Relaxed structures: RuO2

Films of RuO2 with (100) faces were cut to different thicknesses. Each has the bulk's composition, and bare surfaces. The in-plane lattice was held at the bulk's, and all atoms relaxed.

RuO2 (C2/m), relaxed in r2SCAN+rVV10:
{"group": "C2/m", "cell": {"a": 13.885, "b": 3.09, "c": 4.618, "beta": 94.25}, "sites": [["O", "4i", 0.0649, 0.5, 0.8291], ["O", "4i", 0.0935, 0, 0.3311], ["O", "4i", 0.2315, 0, 0.6988], ["Ru", "2a", 0, 0, 0], ["Ru", "4i", 0.1545, 0.5, 0.5364]]}

The (100) surface of RuO2 (C2/m), 6.9 Å film, relaxed in r2SCAN:
9
Lattice="4.6495 0 0 0 3.0933 0 0 0 19.3793" pbc="T T F"
O 1.204 1.547 6.552
Ru 1.749 0 7.508
O 2.758 1.547 8.338
O 0.371 0 8.802
Ru 4.149 1.547 9.69
O 3.277 0 10.577
O 0.889 1.547 11.041
Ru 1.899 0 11.872
O 2.444 1.547 12.827

The (100) surface of RuO2 (C2/m), 6.9 Å film, relaxed in PBEsol:
9
Lattice="4.6539 0 0 0 3.0773 0 0 0 19.3793" pbc="T T F"
O 1.227 1.539 6.561
Ru 1.759 0 7.525
O 2.756 1.539 8.347
O 0.362 0 8.801
Ru 4.152 1.539 9.69
O 3.289 0 10.579
O 0.895 1.539 11.032
Ru 1.892 0 11.854
O 2.424 1.539 12.819

The (100) surface of RuO2 (C2/m), 6.9 Å film, relaxed in r2SCAN+rVV10:
9
Lattice="4.6128 0 0 0 3.0912 0 0 0 19.3793" pbc="T T F"
O 1.179 1.546 6.551
Ru 1.735 0 7.5
O 2.741 1.546 8.327
O 0.378 0 8.812
Ru 4.116 1.546 9.69
O 3.24 0 10.567
O 0.877 1.546 11.053
Ru 1.883 0 11.879
O 2.439 1.546 12.829

The (100) surface of RuO2 (C2/m), 13.8 Å film, relaxed in r2SCAN:
18
Lattice="4.6495 0 0 0 3.0933 0 0 0 26.2881" pbc="T T F"
O 1.18 1.547 6.522
Ru 1.715 0 7.487
O 2.717 1.547 8.319
O 0.33 0 8.765
Ru 4.113 1.547 9.665
O 3.23 0 10.542
O 0.888 1.547 10.976
Ru 1.786 0 11.812
O 2.494 1.547 12.858
O 0.653 0 13.43
Ru 1.361 1.547 14.476
O 2.259 0 15.312
O 4.566 1.547 15.746
Ru 3.683 0 16.623
O 2.816 1.547 17.523
O 0.43 0 17.969
Ru 1.431 1.547 18.801
O 1.967 0 19.766

The (100) surface of RuO2 (C2/m), 13.8 Å film, relaxed in PBEsol:
18
Lattice="4.6539 0 0 0 3.0773 0 0 0 26.2881" pbc="T T F"
O 1.218 1.539 6.555
Ru 1.746 0 7.524
O 2.741 1.539 8.346
O 0.345 0 8.788
Ru 4.141 1.539 9.685
O 3.265 0 10.562
O 0.921 1.539 10.98
Ru 1.81 0 11.816
O 2.495 1.539 12.87
O 0.654 0 13.418
Ru 1.34 1.539 14.472
O 2.228 0 15.308
O 4.539 1.539 15.726
Ru 3.662 0 16.604
O 2.805 1.539 17.5
O 0.408 0 17.942
Ru 1.404 1.539 18.764
O 1.931 0 19.733

The (100) surface of RuO2 (C2/m), 13.8 Å film, relaxed in r2SCAN+rVV10:
18
Lattice="4.6128 0 0 0 3.0912 0 0 0 26.2881" pbc="T T F"
O 1.17 1.546 6.522
Ru 1.712 0 7.483
O 2.707 1.546 8.317
O 0.344 0 8.775
Ru 4.092 1.546 9.669
O 3.214 0 10.545
O 0.891 1.546 10.984
Ru 1.781 0 11.819
O 2.491 1.546 12.864
O 0.631 0 13.424
Ru 1.341 1.546 14.469
O 2.231 0 15.304
O 4.52 1.546 15.743
Ru 3.642 0 16.619
O 2.778 1.546 17.513
O 0.415 0 17.971
Ru 1.41 1.546 18.805
O 1.952 0 19.766

The (100) surface of RuO2 (C2/m), 20.7 Å film, relaxed in r2SCAN:
27
Lattice="4.6495 0 0 0 3.0933 0 0 0 33.197" pbc="T T F"
O 1.175 1.547 6.502
Ru 1.708 0 7.468
O 2.709 1.547 8.301
O 0.321 0 8.744
Ru 4.107 1.547 9.647
O 3.225 0 10.526
O 0.882 1.547 10.953
Ru 1.777 0 11.793
O 2.475 1.547 12.845
O 0.628 0 13.4
Ru 1.315 1.547 14.457
O 2.216 0 15.292
O 4.521 1.547 15.709
Ru 3.648 0 16.598
O 2.773 1.547 17.488
O 0.43 0 17.905
Ru 1.331 1.547 18.74
O 2.018 0 19.797
O 0.171 1.547 20.352
Ru 0.868 0 21.404
O 1.763 1.547 22.244
O 4.07 0 22.671
Ru 3.188 1.547 23.55
O 2.325 0 24.453
O 4.586 1.547 24.896
Ru 0.938 0 25.729
O 1.471 1.547 26.695

The (100) surface of RuO2 (C2/m), 20.7 Å film, relaxed in PBEsol:
27
Lattice="4.6539 0 0 0 3.0773 0 0 0 33.197" pbc="T T F"
O 1.219 1.539 6.555
Ru 1.746 0 7.524
O 2.743 1.539 8.345
O 0.345 0 8.787
Ru 4.143 1.539 9.685
O 3.268 0 10.563
O 0.924 1.539 10.977
Ru 1.811 0 11.816
O 2.489 1.539 12.872
O 0.646 0 13.412
Ru 1.315 1.539 14.472
O 2.21 0 15.307
O 4.516 1.539 15.711
Ru 3.651 0 16.598
O 2.786 1.539 17.486
O 0.438 0 17.89
Ru 1.333 1.539 18.725
O 2.002 0 19.785
O 0.159 1.539 20.325
Ru 0.837 0 21.381
O 1.724 1.539 22.22
O 4.034 0 22.634
Ru 3.159 1.539 23.512
O 2.303 0 24.41
O 4.559 1.539 24.852
Ru 0.902 0 25.673
O 1.429 1.539 26.642

The (100) surface of RuO2 (C2/m), 20.7 Å film, relaxed in r2SCAN+rVV10:
27
Lattice="4.6128 0 0 0 3.0912 0 0 0 33.197" pbc="T T F"
O 1.163 1.546 6.507
Ru 1.704 0 7.469
O 2.699 1.546 8.303
O 0.335 0 8.759
Ru 4.086 1.546 9.656
O 3.21 0 10.533
O 0.886 1.546 10.966
Ru 1.775 0 11.804
O 2.476 1.546 12.855
O 0.613 0 13.401
Ru 1.303 1.546 14.454
O 2.197 0 15.29
O 4.484 1.546 15.71
Ru 3.619 0 16.598
O 2.753 1.546 17.487
O 0.428 0 17.907
Ru 1.321 1.546 18.743
O 2.012 0 19.796
O 0.148 1.546 20.342
Ru 0.85 0 21.393
O 1.739 1.546 22.231
O 4.028 0 22.664
Ru 3.151 1.546 23.541
O 2.29 0 24.438
O 4.539 1.546 24.894
Ru 0.92 0 25.728
O 1.461 1.546 26.69
